Computed properties of La3Sc2P4As (Immm)

La3Sc2P4As was modelled from La5P4As (Immm) by replacing 40% of the La by Sc in an ordered pattern.

Structure relaxed by r2SCAN in a DFT program. Relaxed separately: PBEsol and the machine-learned potential SevenNet-l3i5.

Computing times, on virtual CPUs of a shared AMD EPYC server
Method | k-points | One run
r2SCAN | 8×8×8 | 2.2 min on 1 CPU
PBEsol | 8×8×8 | 80 s on 1 CPU
HSE06 | 8×8×8 | 59 s on 16 CPUs
SevenNet-l3i5 | n/a | under 1 s on 1 CPU
One run is the wall time to compute the 10-atom cell from scratch, at fixed geometry with those k-points, plus any analysis of its bands, orbitals and charges, which differs between methods.

The formation energy's elemental references include orthorhombic P. The density of states is a broadened average over interpolated bands, and can be 20% or more from the value at the Fermi level itself.

The crystal is orthorhombic (Immm). Its primitive cell in POSCAR format:
La3Sc2P4As
1.0
-4.1084 0 0
0 5.8823 0
2.0542 -2.9412 -10.2639
P As La Sc
4 1 3 2
Direct
0.3982 0.8982 0.7965
0.6018 0.1018 0.2035
0.188 0.688 0.3759
0.812 0.312 0.6241
0 0.5 0
0 0 0
0.7981 0.7981 0.5963
0.2019 0.2019 0.4037
0.5987 0.5987 0.1974
0.4013 0.4013 0.8026

Property | r2SCAN | PBEsol | SevenNet-l3i5
Formation energy (eV/atom) | −1.646 | −1.427 | −1.455
Volume per atom (Å³) | 24.80 | 23.72 | 24.49
Bulk modulus (GPa) | n/a | 80 | n/a
Density of states within 0.4 eV of E_F (states/eV per atom) | 0.12 | 0.20 | n/a
Shear modulus (GPa) | n/a | 46 | n/a
Debye temperature from elasticity (K) | n/a | 352 | n/a

It has no band gap in r2SCAN. It has none in HSE06 either.

At 0 K, r2SCAN finds it unstable, with imaginary vibration at the zone centre (down to 41i cm⁻¹), though PBEsol finds no imaginary vibration at the zone centre. Its r2SCAN energy of mixing from La5P4As and Sc5P4As in the Immm structure is +127 meV/atom.